Relaxed structures: AlB7N8

Hydrostatic pressure was applied to AlB7N8. The atoms and the lattice relaxed at each pressure.

AlB7N8 (P-6m2), at 1.5 GPa, relaxed in PBE+D3(BJ) (VASP):
{"group": "P-6m2", "cell": {"a": 2.606, "c": 25.726}, "sites": [["Al", "1a", 0, 0, 0], ["B", "1b", 0, 0, 0.5], ["B", "2g", 0, 0, 0.1261], ["B", "2g", 0, 0, 0.2505], ["B", "2g", 0, 0, 0.3752], ["N", "1c", "1/3", "2/3", 0], ["N", "1d", "1/3", "2/3", 0.5], ["N", "2h", "1/3", "2/3", 0.2505], ["N", "2i", "2/3", "1/3", 0.1262], ["N", "2i", "2/3", "1/3", 0.3752]]}

AlB7N8 (P-6m2), at 3 GPa, relaxed in PBE+D3(BJ) (VASP):
{"group": "P-6m2", "cell": {"a": 2.602, "c": 24.979}, "sites": [["Al", "1a", 0, 0, 0], ["B", "1b", 0, 0, 0.5], ["B", "2g", 0, 0, 0.1266], ["B", "2g", 0, 0, 0.2509], ["B", "2g", 0, 0, 0.3754], ["N", "1c", "1/3", "2/3", 0], ["N", "1d", "1/3", "2/3", 0.5], ["N", "2h", "1/3", "2/3", 0.2509], ["N", "2i", "2/3", "1/3", 0.1266], ["N", "2i", "2/3", "1/3", 0.3754]]}

AlB7N8 (P-6m2), at 6 GPa, relaxed in PBE+D3(BJ) (VASP):
{"group": "P-6m2", "cell": {"a": 2.595, "c": 23.942}, "sites": [["Al", "1a", 0, 0, 0], ["B", "1b", 0, 0, 0.5], ["B", "2g", 0, 0, 0.1271], ["B", "2g", 0, 0, 0.2512], ["B", "2g", 0, 0, 0.3756], ["N", "1c", "1/3", "2/3", 0], ["N", "1d", "1/3", "2/3", 0.5], ["N", "2h", "1/3", "2/3", 0.2512], ["N", "2i", "2/3", "1/3", 0.1272], ["N", "2i", "2/3", "1/3", 0.3756]]}
